Relaxed structures: YInGa2Al2P6

Biaxial strain was applied to YInGa2Al2P6 in the (010) plane. Positive strain is tensile. Indices refer to the conventional cell of the ordered crystal (Cm). The atoms and the rest of the lattice relaxed, so that the only stress is the imposed one.

YInGa2Al2P6 (Cm), -0.8% biaxial strain in the (010) plane, relaxed in PBEsol (VASP):
{"group": "Cm", "cell": {"a": 14.784, "b": 4.0, "c": 9.482, "beta": 106.7}, "sites": [["Al", "2a", 0.1116, 0, 0.223], ["Al", "2a", 0.2881, 0.5, 0.5536], ["Ga", "2a", 0.3868, 0, 0.2734], ["Ga", "2a", 0.439, 0, 0.9017], ["In", "2a", 0.2179, 0.5, 0.946], ["P", "2a", 0.0913, 0.5, 0.0779], ["P", "2a", 0.169, 0.5, 0.6692], ["P", "2a", 0.2688, 0, 0.4024], ["P", "2a", 0.3205, 0, 0.021], ["P", "2a", 0.4263, 0.5, 0.7591], ["P", "2a", 0.4784, 0.5, 0.3164], ["Y", "2a", 0.0523, 0, 0.6063]]}

YInGa2Al2P6 (Cm), -1.6% biaxial strain in the (010) plane, relaxed in PBEsol (VASP):
{"group": "Cm", "cell": {"a": 14.665, "b": 4.027, "c": 9.406, "beta": 106.7}, "sites": [["Al", "2a", 0.1121, 0, 0.2239], ["Al", "2a", 0.2892, 0.5, 0.5541], ["Ga", "2a", 0.3865, 0, 0.273], ["Ga", "2a", 0.4395, 0, 0.9025], ["In", "2a", 0.2175, 0.5, 0.9451], ["P", "2a", 0.0919, 0.5, 0.0804], ["P", "2a", 0.1681, 0.5, 0.6671], ["P", "2a", 0.2695, 0, 0.4045], ["P", "2a", 0.3191, 0, 0.0195], ["P", "2a", 0.4274, 0.5, 0.7613], ["P", "2a", 0.477, 0.5, 0.3136], ["Y", "2a", 0.0523, 0, 0.6049]]}

YInGa2Al2P6 (Cm), -2.4% biaxial strain in the (010) plane, relaxed in PBEsol (VASP):
{"group": "Cm", "cell": {"a": 14.546, "b": 4.056, "c": 9.329, "beta": 106.7}, "sites": [["Al", "2a", 0.1128, 0, 0.225], ["Al", "2a", 0.2905, 0.5, 0.555], ["Ga", "2a", 0.386, 0, 0.2724], ["Ga", "2a", 0.4402, 0, 0.9037], ["In", "2a", 0.2169, 0.5, 0.9439], ["P", "2a", 0.0926, 0.5, 0.0834], ["P", "2a", 0.167, 0.5, 0.6645], ["P", "2a", 0.2703, 0, 0.407], ["P", "2a", 0.3175, 0, 0.0176], ["P", "2a", 0.4289, 0.5, 0.764], ["P", "2a", 0.4752, 0.5, 0.3103], ["Y", "2a", 0.0522, 0, 0.6031]]}

YInGa2Al2P6 (Cm), -2.4% biaxial strain in the (010) plane, other dimensions held, relaxed in PBEsol (VASP):
{"group": "Cm", "cell": {"a": 14.546, "b": 3.975, "c": 9.329, "beta": 106.7}, "sites": [["Al", "2a", 0.1136, 0, 0.2254], ["Al", "2a", 0.2908, 0.5, 0.555], ["Ga", "2a", 0.3865, 0, 0.2729], ["Ga", "2a", 0.4391, 0, 0.9045], ["In", "2a", 0.2154, 0.5, 0.9427], ["P", "2a", 0.0918, 0.5, 0.0814], ["P", "2a", 0.1681, 0.5, 0.6646], ["P", "2a", 0.2707, 0, 0.4055], ["P", "2a", 0.3179, 0, 0.0193], ["P", "2a", 0.4282, 0.5, 0.7636], ["P", "2a", 0.4771, 0.5, 0.3115], ["Y", "2a", 0.051, 0, 0.6035]]}
